Computed properties of TaV2NbSi4 (Pmmm)

This crystal was built from TiZr2NbSi4 (Pmm2; itself made from TiSi by substitution) by replacing Ti by Ta, then replacing Zr by V.

PBEsol: plane-wave DFT (VASP), gave the structure
PET-MAD-S 1.6: machine-learned potential, relaxed for itself

Computing times, on virtual CPUs of a shared server
Method | k-points | One run
PBEsol (VASP) | 9×5×8 | 3.6 min on 2 CPUs
PET-MAD-S 1.6 | n/a | under 1 s on 1 CPU
One run is the wall time to compute the 8-atom cell from scratch, at fixed geometry with those k-points, plus any analysis of its bands, orbitals and charges, which differs between methods.

A machine-learned potential finds that this structure, once disturbed, distorts and gains at least 68 meV per atom. The density of states is a broadened average over interpolated bands, and can be 20% or more from the value at the Fermi level itself.

The crystal is orthorhombic (Pmmm). Its primitive cell in extended XYZ format, in Å:
8
Lattice="3.3813 0 0 0 7.5596 0 0 0 4.4083" pbc="T T T"
Si 0 5.671 2.428
Si 0 1.889 2.428
Si 1.691 1.886 0.224
Si 1.691 5.674 0.224
Ta 0 3.78 0.224
V 1.691 3.78 2.428
V 1.691 0 2.428
Nb 0 0 0.224

Property | PBEsol | PET-MAD-S 1.6
Formation energy (eV/atom) | −0.342 | −0.239
Volume per atom (Å³) | 14.09 | 14.32
Density of states at E_F (states/eV per atom) | 0.62 | n/a

It has no band gap in PBEsol, and the states at the Fermi level are mainly V d.

At 0 K, PET-MAD-S 1.6 finds it unstable, with imaginary vibration at the zone centre (down to 148i cm⁻¹).